Relaxed structures: HfZr3P4

The Zr and Hf atoms of HfZr3P4 were arranged in different patterns on the sites that they share. All patterns used one cell of 16 atoms with 8 of these sites, and the atoms and the lattice relaxed.

HfZr3P4 (P-6m2), P-6m2 order with 20% unlike pairs, relaxed in r2SCAN (VASP):
{"group": "P-6m2", "cell": {"a": 3.697, "c": 25.006}, "sites": [["Hf", "2g", 0, 0, 0.3171], ["P", "1a", 0, 0, 0], ["P", "1b", 0, 0, 0.5], ["P", "2h", "1/3", "2/3", 0.1257], ["P", "2h", "1/3", "2/3", 0.3738], ["P", "2i", "2/3", "1/3", 0.252], ["Zr", "2g", 0, 0, 0.1839], ["Zr", "2i", "2/3", "1/3", 0.0675], ["Zr", "2i", "2/3", "1/3", 0.4328]]}

HfZr3P4 (P-6m2), P-6m2 order with 20% unlike pairs, relaxed in PBEsol (GPAW):
{"group": "P-6m2", "cell": {"a": 3.654, "c": 24.871}, "sites": [["Hf", "2g", 0, 0, 0.317], ["P", "1a", 0, 0, 0], ["P", "1b", 0, 0, 0.5], ["P", "2h", "1/3", "2/3", 0.1255], ["P", "2h", "1/3", "2/3", 0.3742], ["P", "2i", "2/3", "1/3", 0.2512], ["Zr", "2g", 0, 0, 0.1835], ["Zr", "2i", "2/3", "1/3", 0.0674], ["Zr", "2i", "2/3", "1/3", 0.4327]]}

HfZr3P4 (P-6m2), P-6m2 order with 15% unlike pairs, relaxed in r2SCAN (VASP):
{"group": "P-6m2", "cell": {"a": 3.697, "c": 25.002}, "sites": [["Hf", "2g", 0, 0, 0.4343], ["P", "1e", "2/3", "1/3", 0], ["P", "1f", "2/3", "1/3", 0.5], ["P", "2g", 0, 0, 0.2518], ["P", "2h", "1/3", "2/3", 0.1259], ["P", "2h", "1/3", "2/3", 0.3779], ["Zr", "2g", 0, 0, 0.0674], ["Zr", "2i", "2/3", "1/3", 0.1843], ["Zr", "2i", "2/3", "1/3", 0.319]]}

HfZr3P4 (P-6m2), P-6m2 order with 15% unlike pairs, relaxed in PBEsol (GPAW):
{"group": "P-6m2", "cell": {"a": 3.654, "c": 24.867}, "sites": [["Hf", "2g", 0, 0, 0.4339], ["P", "1e", "2/3", "1/3", 0], ["P", "1f", "2/3", "1/3", 0.5], ["P", "2g", 0, 0, 0.2512], ["P", "2h", "1/3", "2/3", 0.1256], ["P", "2h", "1/3", "2/3", 0.3768], ["Zr", "2g", 0, 0, 0.0674], ["Zr", "2i", "2/3", "1/3", 0.1837], ["Zr", "2i", "2/3", "1/3", 0.3184]]}
